Relaxed structures: WMoO4

In a sheet of WMoO4, a fraction x of the O atoms was replaced by S. Every composition used one cell of 6 atoms with 4 of these sites, and the atoms and the in-plane lattice relaxed.

A sheet of WMoSO3, relaxed in PBEsol (GPAW):
6
Lattice="4.9677 0 0 0 2.8885 0 0 0 15.6032" pbc="T T F"
O 0.774 1.444 6.506
O 3.361 0 6.557
W 0.022 0 7.721
Mo 2.471 1.444 7.72
O 0.828 1.444 8.913
S 3.308 0 9.393

A sheet of WMoS2O2, relaxed in PBEsol (GPAW):
6
Lattice="5.0766 0 0 0 2.9705 0 0 0 15.736" pbc="T T F"
S 3.355 0 6.185
O 0.858 1.485 6.743
W 5.07 0 7.869
Mo 2.548 1.485 7.866
O 3.425 0 8.996
S 0.82 1.485 9.549

A sheet of WMoS3O, relaxed in PBEsol (GPAW):
6
Lattice="5.2664 0 0 0 3.0546 0 0 0 15.8688" pbc="T T F"
S 0.862 1.527 6.372
S 3.53 0 6.453
W 0.036 0 8.011
Mo 2.602 1.527 8.016
O 0.861 1.527 9.127
S 3.52 0 9.627
